Relaxed structures: Ag2InGaTe4

In Ag2InGaTe4, every Te atom was replaced by S or Se. Each began in the structure of Ag2InGaTe4, and the atoms and the lattice relaxed within its symmetry.

Ag2InGaS4 (Ama2), relaxed in PBE (VASP):
{"group": "Ama2", "cell": {"a": 8.116, "b": 8.225, "c": 11.464}, "sites": [["Ag", "4a", 0, 0, 0.4984], ["Ag", "4b", 0.25, 0.2574, 0.7514], ["Ga", "4a", 0, 0, 0.9934], ["In", "4b", 0.25, 0.2847, 0.2493], ["S", "4b", 0.25, 0.0137, 0.6212], ["S", "4b", 0.25, 0.0146, 0.1173], ["S", "8c", 0.0049, 0.2648, 0.3846]]}
